Computed properties of Sn2Cd4SeTe5 (P3m1)

Sn2Cd4SeTe5 was modelled from Sn2Ge4SeTe5 (P3m1; itself made from GeTe by substitution) by replacing Ge by Cd.

Our DFT code relaxed the cell in PBEsol, with our DFT code's soft PAW datasets, plane waves to 420 eV, Gaussian smearing of 0.1 eV. A copy was also relaxed with the machine-learned potential PET-MAD-S 1.6 and r2SCAN (our DFT code).

Computing times, on virtual CPUs of a shared AMD EPYC server
Method | k-points | One run
PBEsol (our DFT code) | 8×8×2 | 94 s on 1 CPU
r2SCAN (our DFT code) | 8×8×2 | 72 s on 1 CPU
TASK (VASP) | 8×8×2 | not given
HSE06 (VASP) | 5×5×1 | not given
HISS (our DFT code) | 8×8×2 | 72 s on 12 CPUs
PET-MAD-S 1.6 | n/a | under 1 s on 1 CPU
One run is the wall time to compute the 12-atom cell from scratch, at fixed geometry with those k-points, plus any analysis of its bands, orbitals and charges, which differs between methods.

A machine-learned potential finds that this structure, once disturbed, distorts and gains at least 35 meV per atom. The density of states is a broadened average over interpolated bands, and can be 20% or more from the value at the Fermi level itself.

Property | Method and value
Formation energy (eV/atom) | PBEsol gives −0.308, PET-MAD-S 1.6 gives −0.397, r2SCAN gives −0.390
Volume per atom (Å³) | PBEsol gives 27.43, PET-MAD-S 1.6 gives 28.68, r2SCAN gives 28.54
Bulk modulus (GPa) | PBEsol gives 55, PET-MAD-S 1.6 gives 48, r2SCAN gives 52
Density of states within 0.4 eV of E_F (states/eV per atom) | PBEsol gives 0.28, r2SCAN gives 0.21

It has no band gap in PBEsol. It has none in HISS either. With 11×11×3 k-points in place of 8×8×2, PBEsol gives a density of states within 0.4 eV of E_F of 0.23 states/eV per atom.

At 0 K, PBEsol finds no imaginary vibration at the zone centre.

Trigonal, P3m1 (No. 156), with a = 4.276 Å, c = 20.783 Å
Cd 1a (0, 0, 0.9985), 1a (0, 0, 0.5087), 1b (1/3, 2/3, 0.6726), 1c (2/3, 1/3, 0.8353)
Se 1c (2/3, 1/3, 0.0730)
Sn 1b (1/3, 2/3, 0.1506), 1c (2/3, 1/3, 0.3345)
Te 1a (0, 0, 0.2436), 1b (1/3, 2/3, 0.4234), 1c (2/3, 1/3, 0.5866), 1a (0, 0, 0.7534), 1b (1/3, 2/3, 0.9198)